Orthorhombic Pd2Cu7AlSn2 from first principles

Pd2Cu7AlSn2 was built from Ni2Cu7Sn3 (Imm2; itself made from Cu3Sn by substitution) by replacing Ni by Pd, then replacing 33.3% of the Sn by Al in an ordered pattern.

How was it computed?
The geometry is from PBEsol (our DFT code, 420 eV cutoff) under symmetry constraints. Single-point runs followed with the hybrid HSE06 (our DFT code). Values from the machine-learned potential PET-OMat-S follow a separate relaxation.

Computing times, on virtual CPUs of a shared AMD EPYC server
Method | k-points | One run
PBEsol (our DFT code) | 8×8×8 | 3.2 min on 1 CPU
r2SCAN (VASP) | 8×8×8 | not given
HSE06 (our DFT code) | 8×8×8 | 1.9 min on 16 CPUs
PET-OMat-S | n/a | under 1 s on 1 CPU
One run is the wall time to compute the 12-atom cell from scratch, at fixed geometry with those k-points, plus any analysis of its bands, orbitals and charges, which differs between methods.

HSE06 tends to make a metal's bands too wide and its moments too large, so a GGA is often nearer to measurement. The density of states is a broadened average over interpolated bands, and can be 20% or more from the value at the Fermi level itself.

Where are the atoms?
The crystal is orthorhombic (Imm2). Its primitive cell in extended XYZ format, in Å:
12
Lattice="-3.8233 0 0 0 0 -7.5901 1.9116 -5.6571 -3.795" pbc="T T T"
Pd 0 -1.847 -5.734
Pd -1.912 -3.81 -9.529
Cu 0 0 -3.729
Cu -1.912 0 -5.789
Cu -1.912 0 -1.84
Cu -1.912 -1.756 -7.635
Cu 0 -1.764 -1.834
Cu 0 -3.901 -3.84
Cu -1.912 -3.894 -5.629
Al 0 0 -7.56
Sn -1.912 -1.896 -3.801
Sn 0 -3.761 -7.596

What does the calculation predict?
Formation energy (eV/atom): PBEsol gives −0.205, PET-OMat-S gives −0.191
Volume per atom (Å³): PBEsol gives 13.68, PET-OMat-S gives 14.29
Bulk modulus (GPa): PET-OMat-S gives 120
Density of states within 0.4 eV of E_F (states/eV per atom): PBEsol gives 0.34, HSE06 gives 0.26

It has no band gap in PBEsol. It has none in HSE06 either.

What is known of its stability?
At 0 K, PET-OMat-S finds no imaginary vibration in a supercell of 24 atoms. Its PBEsol energy of mixing from Pd2Cu7Sn3 and Pd2Cu7Al3 in the Imm2 structure is +4 meV/atom.